Magnetic moments of CdMn3V4O12 (C2/m)

The starting structure is that of Mn7CdO12 (Im-3), with the Mn on one of its sites replaced by V.

Method
VASP relaxed the atoms and the lattice in PBE+U, with PBE PAW potentials (O, V_pv, Mn_pv, Cd), a 520 eV cutoff, Gaussian smearing of 0.05 eV, U = 3.25 eV on V d, U = 3.9 eV on Mn d and 4×4×4 k-points along the computed cell's own vectors. r2SCAN was run once at that geometry, with no U, from the same starting spins. The spins are collinear and spin–orbit coupling is left out, so no moment has an orbital part. An atom's moment is the part within a sphere round it, so the atoms' moments needn't add up to the cell's. In a test, such moments on V to Ni lay typically 0.2 to 0.4 μB from measured ordered moments. In a test, a search of spin orders like the one below ended with antiparallel spins for three in four known antiferromagnets, and with parallel ones for seven in eight ferromagnets.

Computing times, on virtual CPUs of a shared Intel Xeon server
Method | k-points | Work | Runs | Total CPU time
PBE+U (VASP) | 4×4×4 | 1 cell of 20 atoms, relaxed | 14 | 5.8 h
r2SCAN (VASP) | 4×4×4 | 1 cell of 20 atoms, fixed geometry | 1 | 59 min
A total includes any relaxation, mostly from another method's geometry, and further runs for band edges, spin states, other properties or references, whose cells and meshes can differ.

The PBE+U formation energy is against the pure elements, each relaxed by the same method but with no U on V or Mn. It includes the fitted corrections of Wang et al. (2021) that the Materials Project uses: −0.687 eV for each O, −1.700 eV for each V and −1.668 eV for each Mn. In a test on known compounds, such values lay typically 0.05 eV per atom from measured enthalpies, and over 0.18 in one case of ten. It doesn't show whether the crystal is stable against other compounds.

Structure
The crystal is monoclinic (C2/m). Its 20-atom cell in extended XYZ format, in Å:
20
Lattice="-3.6976 3.7988 3.7916 3.7227 -3.7988 3.8167 3.6976 3.7988 -3.7916" pbc="T T T"
O 5.162 0 1.34
O -1.439 3.799 2.477
O 1.434 3.799 2.471
O 2.289 0 1.346
O -0.067 1.412 5.352
O 3.79 2.387 -1.536
O 3.631 2.387 1.561
O 0.092 1.412 2.256
O 1.368 5.197 0.006
O 2.355 -1.398 3.811
O 2.355 1.398 3.811
O 1.368 2.401 0.006
V 1.849 1.899 -1.896
V -1.849 1.899 1.896
V 1.861 -1.899 1.908
V 1.861 1.899 1.908
Mn 0 3.799 0
Mn 3.71 0 0.013
Mn 0.013 0 3.804
Cd 0 0 0

Spin moments in μB, in the same order of atoms:
PBE+U: −0.05 −0.05 −0.04 −0.04 0.05 0.05 0.05 0.05 −0.06 −0.06 −0.06 −0.06 1.80 1.80 −1.03 −1.03 3.98 4.02 −4.53 0.01
r2SCAN: −0.03 −0.03 −0.02 −0.02 0.06 0.06 0.06 0.06 −0.05 −0.05 −0.05 −0.05 1.66 1.66 −1.04 −1.04 3.88 3.92 −4.35 0.01

Results
Property | Method and value
Net spin moment of the 20-atom cell | PBE+U gives 5.00 μB, r2SCAN gives 4.91 μB
Formation energy | PBE+U gives −2.208 eV/atom
Volume | PBE+U gives 10.72 Å³ per atom

In PBE+U the state given has antiparallel spins that don't cancel, and a gap at the computed k-points. Its spins started with sizes of 3 μB on V and 5 μB on Mn. The crystal was first relaxed from a start with parallel spins, and two other patterns of signs were then tried at that geometry. The lower lay 74 meV per atom of Mn or V below the first state, so it was relaxed in its turn and is the one given. The first had parallel spins, with a net moment of 19.00 μB for this cell. An order that wasn't tried may lie lower. The relaxation kept the symmetry of the atoms and their starting spins. Any distortions of under 0.02 Å were then averaged out. The crystal started in the space group Im-3 and ended in C2/m. That change may belong to this one state at 0 K, and need not be seen in a sample.